Computed properties of Hf2Pb3C3Sn2 (R3m)

Hf2Pb3C3Sn2 was modelled from Ge2Si3C3Sn2 (R3m; itself made from SiC by substitution) by replacing Si by Pb, then replacing Ge by Hf.

Method
The geometry is from LDA (our DFT code, 420 eV cutoff) under symmetry constraints. Values from the machine-learned potential SevenNet-l3i5 and AM05 (VASP) follow a separate relaxation.

Computing times, on virtual CPUs of a shared Intel Xeon (Granite Rapids) server
Method | k-points | One run
LDA (our DFT code) | 10×10×10 | 2.1 min on 6 CPUs
AM05 (VASP) | 10×10×10 | not given
r2SCAN (our DFT code) | 10×10×10 | 4.5 min on 2 CPUs
SevenNet-l3i5 | n/a | under 1 s on 1 CPU
One run is the wall time to compute the 10-atom cell from scratch, at fixed geometry with those k-points, plus any analysis of its bands, orbitals and charges, which differs between methods.

A machine-learned potential finds that this structure, once disturbed, distorts and gains at least 122 meV per atom. The density of states is a broadened average over interpolated bands, and can be 20% or more from the value at the Fermi level itself. The formation energy's elemental references include diamond-cubic C.

Structure
The crystal is trigonal, R3m (No. 160, hexagonal axes), with a = 3.453 Å, c = 59.061 Å. Its sites are C 3a (0, 0, 0.3817), 3a (0, 0, 0.6128), 3a (0, 0, 0.9994); Pb 3a (0, 0, 0.0657), 3a (0, 0, 0.5756), 3a (0, 0, 0.9615); Hf 3a (0, 0, 0.1156), 3a (0, 0, 0.8698); Sn 3a (0, 0, 0.3459), 3a (0, 0, 0.8220).

Properties
Property | LDA | SevenNet-l3i5 | AM05
Formation energy (eV/atom) | 0.967 | 0.954 | 0.991
Volume per atom (Å³) | 20.33 | 21.58 | 21.11
Density of states at E_F (states/eV per atom) | 0.50 | n/a | 0.52

It has no band gap in LDA.

Stability
At 0 K, SevenNet-l3i5 finds it unstable, with imaginary vibration at the zone centre (down to 46i cm⁻¹). In LDA it is unstable against its elements.